Relaxed structures: Cd4Se3Te

In Cd4Se3Te, one Se atom in 12 (site 3 of 3) was replaced by P or Br. All runs used one cell of 32 atoms, in which the atoms and the lattice relaxed.

Cd4Se3Te (R3m), relaxed in r2SCAN+D3(BJ):
{"group": "R3m", "cell": {"a": 4.388, "c": 42.977}, "sites": [["Cd", "3a", 0, 0, 0.0002], ["Cd", "3a", 0, 0, 0.2421], ["Cd", "3a", 0, 0, 0.4945], ["Cd", "3a", 0, 0, 0.7472], ["Se", "3a", 0, 0, 0.0615], ["Se", "3a", 0, 0, 0.5561], ["Se", "3a", 0, 0, 0.8088], ["Te", "3a", 0, 0, 0.3076]]}

P substituting for Se (site 3 of 3) in Cd4Se3Te (R3m), 1 in 12, relaxed in r2SCAN:
{"group": "R3m", "cell": {"a": 8.762, "c": 43.455}, "sites": [["Cd", "3a", 0, 0, 0.2511], ["Cd", "3a", 0, 0, 0.5015], ["Cd", "3a", 0, 0, 0.741], ["Cd", "3a", 0, 0, 0.9936], ["Cd", "9b", 0.0004, 0.5002, 0.5012], ["Cd", "9b", 0.0189, 0.5094, 0.9934], ["Cd", "9b", 0.1672, 0.3343, 0.0746], ["Cd", "9b", 0.1678, 0.3356, 0.5816], ["P", "3a", 0, 0, 0.3084], ["Se", "3a", 0, 0, 0.0556], ["Se", "3a", 0, 0, 0.5618], ["Se", "9b", 0.0031, 0.5015, 0.3093], ["Se", "9b", 0.1669, 0.3339, 0.3888], ["Se", "9b", 0.1673, 0.3345, 0.8946], ["Te", "3a", 0, 0, 0.8069], ["Te", "9b", 0.1668, 0.3336, 0.1405]]}

P substituting for Se (site 3 of 3) in Cd4Se3Te (R3m), 1 in 12, relaxed in PBEsol:
{"group": "R3m", "cell": {"a": 8.683, "c": 43.045}, "sites": [["Cd", "3a", 0, 0, 0.0064], ["Cd", "3a", 0, 0, 0.2588], ["Cd", "3a", 0, 0, 0.4985], ["Cd", "3a", 0, 0, 0.749], ["Cd", "9b", 0.0011, 0.5005, 0.2586], ["Cd", "9b", 0.0024, 0.5012, 0.7517], ["Cd", "9b", 0.1668, 0.3337, 0.8322], ["Cd", "9b", 0.1761, 0.3522, 0.34], ["P", "3a", 0, 0, 0.6916], ["Se", "3a", 0, 0, 0.4382], ["Se", "3a", 0, 0, 0.9444], ["Se", "9b", 0.0007, 0.5003, 0.9445], ["Se", "9b", 0.0015, 0.5008, 0.4387], ["Se", "9b", 0.1684, 0.3367, 0.024], ["Te", "3a", 0, 0, 0.1931], ["Te", "9b", 0.0004, 0.5002, 0.1929]]}

P substituting for Se (site 3 of 3) in Cd4Se3Te (R3m), 1 in 12, relaxed in r2SCAN+D3(BJ):
{"group": "R3m", "cell": {"a": 8.711, "c": 43.223}, "sites": [["Cd", "3a", 0, 0, 0.0016], ["Cd", "3a", 0, 0, 0.2411], ["Cd", "3a", 0, 0, 0.4936], ["Cd", "3a", 0, 0, 0.751], ["Cd", "9b", 0.0004, 0.5002, 0.0012], ["Cd", "9b", 0.0188, 0.5094, 0.4934], ["Cd", "9b", 0.1672, 0.3344, 0.5746], ["Cd", "9b", 0.1678, 0.3357, 0.0817], ["P", "3a", 0, 0, 0.8084], ["Se", "3a", 0, 0, 0.0619], ["Se", "3a", 0, 0, 0.5556], ["Se", "9b", 0.0034, 0.5017, 0.8093], ["Se", "9b", 0.167, 0.334, 0.8888], ["Se", "9b", 0.1673, 0.3346, 0.3947], ["Te", "3a", 0, 0, 0.3068], ["Te", "9b", 0.1669, 0.3338, 0.6404]]}

Br substituting for Se (site 3 of 3) in Cd4Se3Te (R3m), 1 in 12, relaxed in r2SCAN:
{"group": "R3m", "cell": {"a": 8.895, "c": 43.4}, "sites": [["Br", "3a", 0, 0, 0.6913], ["Cd", "3a", 0, 0, 0.0042], ["Cd", "3a", 0, 0, 0.2571], ["Cd", "3a", 0, 0, 0.5005], ["Cd", "3a", 0, 0, 0.7588], ["Cd", "9b", 0.0275, 0.5138, 0.0036], ["Cd", "9b", 0.1667, 0.3334, 0.8333], ["Cd", "9b", 0.1674, 0.3349, 0.5909], ["Cd", "9b", 0.1682, 0.3364, 0.0872], ["Se", "3a", 0, 0, 0.4392], ["Se", "3a", 0, 0, 0.9433], ["Se", "9b", 0.0036, 0.5018, 0.692], ["Se", "9b", 0.1671, 0.3342, 0.2765], ["Se", "9b", 0.1678, 0.3355, 0.7719], ["Te", "3a", 0, 0, 0.1918], ["Te", "9b", 0.1669, 0.3339, 0.5254]]}

Br substituting for Se (site 3 of 3) in Cd4Se3Te (R3m), 1 in 12, relaxed in PBEsol:
{"group": "R3m", "cell": {"a": 8.811, "c": 43.009}, "sites": [["Br", "3a", 0, 0, 0.8087], ["Cd", "3a", 0, 0, 0.2428], ["Cd", "3a", 0, 0, 0.4959], ["Cd", "3a", 0, 0, 0.7415], ["Cd", "3a", 0, 0, 0.9994], ["Cd", "9b", 0.0002, 0.5001, 0], ["Cd", "9b", 0.0015, 0.5008, 0.2425], ["Cd", "9b", 0.0033, 0.5016, 0.7461], ["Cd", "9b", 0.18, 0.3601, 0.8298], ["Se", "3a", 0, 0, 0.0607], ["Se", "3a", 0, 0, 0.5568], ["Se", "9b", 0.001, 0.5005, 0.5569], ["Se", "9b", 0.0024, 0.5012, 0.0614], ["Se", "9b", 0.1686, 0.3373, 0.1413], ["Te", "3a", 0, 0, 0.3081], ["Te", "9b", 0.0007, 0.5003, 0.3079]]}

Br substituting for Se (site 3 of 3) in Cd4Se3Te (R3m), 1 in 12, relaxed in r2SCAN+D3(BJ):
{"group": "R3m", "cell": {"a": 8.844, "c": 43.133}, "sites": [["Br", "3a", 0, 0, 0.6913], ["Cd", "3a", 0, 0, 0.0042], ["Cd", "3a", 0, 0, 0.2573], ["Cd", "3a", 0, 0, 0.5005], ["Cd", "3a", 0, 0, 0.7586], ["Cd", "9b", 0.0265, 0.5133, 0.0037], ["Cd", "9b", 0.1668, 0.3335, 0.8332], ["Cd", "9b", 0.1674, 0.3348, 0.5909], ["Cd", "9b", 0.1682, 0.3365, 0.0872], ["Se", "3a", 0, 0, 0.4392], ["Se", "3a", 0, 0, 0.9432], ["Se", "9b", 0.0039, 0.502, 0.692], ["Se", "9b", 0.1672, 0.3343, 0.2765], ["Se", "9b", 0.1678, 0.3356, 0.7717], ["Te", "3a", 0, 0, 0.1919], ["Te", "9b", 0.167, 0.334, 0.5254]]}
